Relaxed structures: Cs2AgAuCl6

A uniaxial stress strained Cs2AgAuCl6 along [001]. Positive strain is tensile. The atoms and the rest of the lattice relaxed, so that the only stress is the imposed one.

Cs2AgAuCl6 (I4/mmm), relaxed in PBEsol (VASP):
{"group": "I4/mmm", "cell": {"a": 7.195, "c": 10.986}, "sites": [["Ag", "2b", 0, 0, 0.5], ["Au", "2a", 0, 0, 0], ["Cl", "4e", 0, 0, 0.2851], ["Cl", "8h", 0.2292, 0.2292, 0], ["Cs", "4d", 0, 0.5, 0.25]]}

Cs2AgAuCl6 (I4/mmm), relaxed in LDA (GPAW):
{"group": "I4/mmm", "cell": {"a": 7.048, "c": 10.584}, "sites": [["Ag", "2b", 0, 0, 0.5], ["Au", "2a", 0, 0, 0], ["Cl", "4e", 0, 0, 0.2777], ["Cl", "8h", 0.2357, 0.2357, 0], ["Cs", "4d", 0, 0.5, 0.25]]}

Cs2AgAuCl6 (I4/mmm), +0.8% uniaxial strain along [001], relaxed in PBEsol (VASP):
{"group": "I4/mmm", "cell": {"a": 7.188, "c": 11.073}, "sites": [["Ag", "2b", 0, 0, 0.5], ["Au", "2a", 0, 0, 0], ["Cl", "4e", 0, 0, 0.2864], ["Cl", "8h", 0.2292, 0.2292, 0], ["Cs", "4d", 0, 0.5, 0.25]]}

Cs2AgAuCl6 (I4/mmm), +1.6% uniaxial strain along [001], relaxed in PBEsol (VASP):
{"group": "I4/mmm", "cell": {"a": 7.182, "c": 11.161}, "sites": [["Ag", "2b", 0, 0, 0.5], ["Au", "2a", 0, 0, 0], ["Cl", "4e", 0, 0, 0.2877], ["Cl", "8h", 0.2293, 0.2293, 0], ["Cs", "4d", 0, 0.5, 0.25]]}

Cs2AgAuCl6 (I4/mmm), +2.4% uniaxial strain along [001], relaxed in PBEsol (VASP):
{"group": "I4/mmm", "cell": {"a": 7.176, "c": 11.249}, "sites": [["Ag", "2b", 0, 0, 0.5], ["Au", "2a", 0, 0, 0], ["Cl", "4e", 0, 0, 0.289], ["Cl", "8h", 0.2293, 0.2293, 0], ["Cs", "4d", 0, 0.5, 0.25]]}

Cs2AgAuCl6 (I4/mmm), +2.4% uniaxial strain along [001], relaxed in LDA (GPAW):
{"group": "I4/mmm", "cell": {"a": 7.026, "c": 10.838}, "sites": [["Ag", "2b", 0, 0, 0.5], ["Au", "2a", 0, 0, 0], ["Cl", "4e", 0, 0, 0.2814], ["Cl", "8h", 0.2356, 0.2356, 0], ["Cs", "4d", 0, 0.5, 0.25]]}

Cs2AgAuCl6 (I4/mmm), +2.4% uniaxial strain along [001], other dimensions held, relaxed in PBEsol (VASP):
{"group": "I4/mmm", "cell": {"a": 7.194, "c": 11.249}, "sites": [["Ag", "2b", 0, 0, 0.5], ["Au", "2a", 0, 0, 0], ["Cl", "4e", 0, 0, 0.2893], ["Cl", "8h", 0.2288, 0.2288, 0], ["Cs", "4d", 0, 0.5, 0.25]]}
